Relaxed structures: Cd2ZnSe3

In Cd2ZnSe3, every Zn atom was replaced by Be or Hg. Each began in the structure of Cd2ZnSe3, and the atoms and the lattice relaxed within its symmetry.

Cd2ZnSe3 (I-4m2), relaxed in LDA (GPAW):
{"group": "I-4m2", "cell": {"a": 4.121, "c": 17.691}, "sites": [["Cd", "4e", 0, 0, 0.1618], ["Se", "2c", 0, 0.5, 0.25], ["Se", "4f", 0, 0.5, 0.5733], ["Zn", "2b", 0, 0, 0.5]]}

Cd2BeSe3 (I-4m2), relaxed in LDA (GPAW):
{"group": "I-4m2", "cell": {"a": 3.965, "c": 17.639}, "sites": [["Be", "2b", 0, 0, 0.5], ["Cd", "4e", 0, 0, 0.1574], ["Se", "2c", 0, 0.5, 0.25], ["Se", "4f", 0, 0.5, 0.5638]]}

Cd2HgSe3 (I-4m2), relaxed in PBEsol (VASP):
{"group": "I-4m2", "cell": {"a": 4.327, "c": 18.273}, "sites": [["Cd", "4e", 0, 0, 0.1672], ["Hg", "2b", 0, 0, 0.5], ["Se", "2c", 0, 0.5, 0.25], ["Se", "4f", 0, 0.5, 0.5845]]}
